Relaxed structures: InSb

Films of InSb with (110) faces were cut to different thicknesses. Each has the bulk's composition, and bare surfaces. The in-plane lattice was held at the bulk's, and all atoms relaxed.

The (110) surface of InSb (F-43m), 6.8 Å film, relaxed in LDA (VASP):
6
Lattice="6.461 0 0 0 4.5686 0 0 0 17.5561" pbc="T T F"
Sb 4.898 0 6.219
In 3.482 2.284 6.961
In 6.12 0 8.778
Sb 1.348 2.284 8.778
In 3.482 2.284 10.596
Sb 4.898 0 11.337
